Relaxed structures: PtTe

In PtTe, one Pt atom in 14 was replaced by Zn or Mo. All runs used one cell of 28 atoms, in which the atoms and the lattice relaxed.

PtTe (R-3m), relaxed in r2SCAN+rVV10:
{"group": "R-3m", "cell": {"a": 3.965, "c": 20.221}, "sites": [["Pt", "6c", 0, 0, 0.1302], ["Te", "6c", 0, 0, 0.4024]]}

Zn substituting for Pt in PtTe (R-3m), 1 in 14, relaxed in r2SCAN+rVV10:
{"group": "R3", "cell": {"a": 10.508, "c": 20.162}, "sites": [["Pt", "3a", 0, 0, 0.8697], ["Pt", "9b", 0.0472, 0.8094, 0.5365], ["Pt", "9b", 0.0476, 0.8099, 0.797], ["Pt", "9b", 0.1421, 0.4292, 0.1302], ["Pt", "9b", 0.1433, 0.4296, 0.8697], ["Te", "3a", 0, 0, 0.4027], ["Te", "3a", 0, 0, 0.5976], ["Te", "9b", 0.0464, 0.8078, 0.2654], ["Te", "9b", 0.0486, 0.8055, 0.0676], ["Te", "9b", 0.1424, 0.4281, 0.5966], ["Te", "9b", 0.144, 0.4295, 0.4024], ["Zn", "3a", 0, 0, 0.1337]]}

Zn substituting for Pt in PtTe (R-3m), 1 in 14, relaxed in rVV10:
{"group": "R3", "cell": {"a": 10.718, "c": 20.626}, "sites": [["Pt", "3a", 0, 0, 0.1301], ["Pt", "9b", 0.0468, 0.2377, 0.5366], ["Pt", "9b", 0.0473, 0.2373, 0.7966], ["Pt", "9b", 0.143, 0.7142, 0.13], ["Pt", "9b", 0.1431, 0.7141, 0.8698], ["Te", "3a", 0, 0, 0.402], ["Te", "3a", 0, 0, 0.5975], ["Te", "9b", 0.0475, 0.2373, 0.2645], ["Te", "9b", 0.0476, 0.2384, 0.0694], ["Te", "9b", 0.1383, 0.715, 0.5999], ["Te", "9b", 0.1411, 0.7134, 0.401], ["Zn", "3a", 0, 0, 0.8666]]}

Mo substituting for Pt in PtTe (R-3m), 1 in 14, relaxed in r2SCAN+rVV10:
{"group": "R3", "cell": {"a": 10.516, "c": 20.221}, "sites": [["Mo", "3a", 0, 0, 0.8419], ["Pt", "3a", 0, 0, 0.1314], ["Pt", "9b", 0.0455, 0.2364, 0.5383], ["Pt", "9b", 0.0482, 0.2476, 0.7988], ["Pt", "9b", 0.141, 0.7131, 0.1325], ["Pt", "9b", 0.1448, 0.7164, 0.8716], ["Te", "3a", 0, 0, 0.4056], ["Te", "3a", 0, 0, 0.6008], ["Te", "9b", 0.0506, 0.2384, 0.2659], ["Te", "9b", 0.0554, 0.2368, 0.0674], ["Te", "9b", 0.1425, 0.7137, 0.4038], ["Te", "9b", 0.1537, 0.7133, 0.5951]]}

Mo substituting for Pt in PtTe (R-3m), 1 in 14, relaxed in rVV10:
{"group": "R3", "cell": {"a": 10.726, "c": 20.637}, "sites": [["Mo", "3a", 0, 0, 0.842], ["Pt", "3a", 0, 0, 0.1311], ["Pt", "9b", 0.0456, 0.2367, 0.5385], ["Pt", "9b", 0.0482, 0.2465, 0.7991], ["Pt", "9b", 0.1412, 0.7133, 0.1321], ["Pt", "9b", 0.1447, 0.7163, 0.8718], ["Te", "3a", 0, 0, 0.4049], ["Te", "3a", 0, 0, 0.6011], ["Te", "9b", 0.0508, 0.2385, 0.2666], ["Te", "9b", 0.0547, 0.2368, 0.067], ["Te", "9b", 0.1424, 0.714, 0.4031], ["Te", "9b", 0.1544, 0.713, 0.5954]]}
